Relaxed structures: HfZrSi2O8

In HfZrSi2O8, a fraction x of the Si atoms was replaced by Ge. Every composition used one cell of 12 atoms with 2 of these sites, and the atoms and the lattice relaxed.

HfZrSiGeO8 (I-4m2), relaxed in PBE (Quantum ESPRESSO):
{"group": "I-4m2", "cell": {"a": 6.714, "c": 6.164}, "sites": [["Ge", "2c", 0, 0.5, 0.25], ["Hf", "2a", 0, 0, 0], ["O", "8i", 0, 0.182, 0.6792], ["O", "8i", 0, 0.3107, 0.0538], ["Si", "2b", 0, 0, 0.5], ["Zr", "2d", 0, 0.5, 0.75]]}

HfZrGe2O8 (I-4m2), relaxed in PBE (Quantum ESPRESSO):
{"group": "I-4m2", "cell": {"a": 6.755, "c": 6.318}, "sites": [["Ge", "2b", 0, 0, 0.5], ["Ge", "2c", 0, 0.5, 0.25], ["Hf", "2a", 0, 0, 0], ["O", "8i", 0, 0.1865, 0.6956], ["O", "8i", 0, 0.3122, 0.0558], ["Zr", "2d", 0, 0.5, 0.75]]}
